Relaxed structures: Si6C5Ge

In Si6C5Ge, every Si atom was replaced by Sn or Pb. Each began in the structure of Si6C5Ge, and the atoms and the lattice relaxed within its symmetry.

Si6C5Ge (R3), relaxed in PBEsol (GPAW):
{"group": "R3", "cell": {"a": 5.573, "c": 15.886}, "sites": [["C", "3a", 0, 0, 0.2947], ["C", "3a", 0, 0, 0.9542], ["C", "9b", 0.0043, 0.6799, 0.1248], ["Ge", "3a", 0, 0, 0.6273], ["Si", "3a", 0, 0, 0.1709], ["Si", "3a", 0, 0, 0.4872], ["Si", "3a", 0, 0, 0.8292], ["Si", "9b", 0.0063, 0.622, 0.6707]]}
